CdHg3Bi4As4 (P3m1)

This crystal was built from HgBiAs (P3m1) by replacing 25% of the Hg by Cd in an ordered pattern.

The DFT code relaxed the cell in r2SCAN, with the DFT code's soft PAW datasets, plane waves to 500 eV, Gaussian smearing of 0.1 eV. A copy was also relaxed with PBEsol, r2SCAN+SOC and the machine-learned potential MACE-MPA-0.

Computing times, on virtual CPUs of a shared AMD EPYC server
Method | k-points | One run
r2SCAN | 6×5×5 | 2.3 min on 1 CPU
PBEsol | 6×5×5 | 82 s on 1 CPU
r2SCAN+SOC | 6×5×5 | 91 s on 4 CPUs
HSE06 | 6×5×5 | 69 s on 12 CPUs
MACE-MPA-0 | n/a | under 1 s on 1 CPU
One run is the wall time to compute the 12-atom cell from scratch, at fixed geometry with those k-points, plus any analysis of its bands, orbitals and charges, which differs between methods.

The density of states is a broadened average over interpolated bands, and can be 20% or more from the value at the Fermi level itself.

Property | r2SCAN | PBEsol | r2SCAN+SOC | MACE-MPA-0
Formation energy (eV/atom) | 0.059 | 0.057 | 0.078 | 0.050
Volume per atom (Å³) | 28.14 | 26.11 | 27.36 | 30.50
Bulk modulus (GPa) | n/a | 41 | n/a | 18
Density of states within 0.4 eV of E_F (states/eV per atom) | 0.28 | 0.36 | 0.35 | n/a
Shear modulus (GPa) | n/a | 16 | n/a | 6
Debye temperature from elasticity (K) | n/a | 145 | n/a | 88

It has no band gap in r2SCAN. It has none in HSE06 either.

At 0 K, r2SCAN finds no imaginary vibration at the zone centre. In r2SCAN it is unstable against its elements.

Trigonal, P3m1 (No. 156), with a = 8.312 Å, c = 5.643 Å
As 3d (0.3273, 0.1636, 0.670), 1b (1/3, 2/3, 0.666)
Cd 1a (0, 0, 0.985)
Hg 3d (0.0014, 0.5007, 0.001)
Bi 3d (0.1640, 0.3281, 0.396), 1c (2/3, 1/3, 0.403)